BaSbBiO6 (P312)

BaSbBiO6 was built from BaVAsO6 (P312) by replacing As by Bi, then replacing V by Sb.

Method
Structure relaxed by r2SCAN in our DFT code. Relaxed separately: the hybrid HSE06 (our DFT code), PBEsol (our DFT code) and the hybrid r2SCAN0+SOC (our DFT code).

Computing times, on virtual CPUs of a shared AMD EPYC server
Method | k-points | One run
r2SCAN (our DFT code) | 6×6×5 | 48 s on 1 CPU
PBEsol (our DFT code) | 6×6×5 | 26 s on 1 CPU
r2SCAN+D3(BJ)-ATM (our DFT code) | 6×6×5 | 30 s on 1 CPU
MS-PBEl (VASP) | 6×6×5 | not given
HSE06 (our DFT code) | 3×3×3 | 48 s on 1 CPU
r2SCAN0+SOC (our DFT code) | 3×3×3 | 4.1 min on 2 CPUs
One run is the wall time to compute the 9-atom cell from scratch, at fixed geometry with those k-points, plus any analysis of its bands, orbitals and charges, which differs between methods. Semilocal runs correct the energies, forces and stresses of HSE06 (our DFT code) and r2SCAN0+SOC (our DFT code) for a coarse k-mesh, and a single run's time leaves them out.

r2SCAN0 is a global hybrid on r2SCAN. r2SCAN0 typically makes a semiconductor's gap 0.7 eV too wide. The HSE06 k-mesh is coarse, which can put its gap about 0.05 eV off.

Properties
Band gap (eV): r2SCAN gives 2.36, HSE06 gives 3.48, PBEsol gives 1.87, r2SCAN0+SOC gives 4.64
Formation energy (eV/atom): r2SCAN gives −1.782, HSE06 gives −1.620, PBEsol gives −1.686
Volume per atom (Å³): r2SCAN gives 16.65, HSE06 gives 16.53, PBEsol gives 16.53, r2SCAN0+SOC gives 16.26
Mean static permittivity: r2SCAN gives 10.4, PBEsol gives 11.3
Bulk modulus (GPa): HSE06 gives 87, PBEsol gives 83
Harmonic-mean electron mass (m_e): r2SCAN gives 0.512, HSE06 gives 0.484, PBEsol gives 0.482

In r2SCAN the gap is indirect; the valence edge is mainly O p; the conduction edge is mainly O p and Bi s.

Stability
At 0 K, r2SCAN finds no imaginary vibration at the zone centre.

Structure
data_BaSbBiO6
_symmetry_space_group_name_H-M 'P312'
_symmetry_Int_Tables_number 149
_cell_length_a 5.469
_cell_length_b 5.469
_cell_length_c 5.786
_cell_angle_alpha 90
_cell_angle_beta 90
_cell_angle_gamma 120
loop_
_atom_site_label
_atom_site_fract_x
_atom_site_fract_y
_atom_site_fract_z
O1 0.0148 0.6248 0.3013
Sb1 0.3333 0.6667 0.5
Bi1 0.6667 0.3333 0.5
Ba1 0 0 0

Ba has 6 O at 2.72 Å; Bi has 6 O at 2.11 Å; Sb has 6 O at 2.00 Å.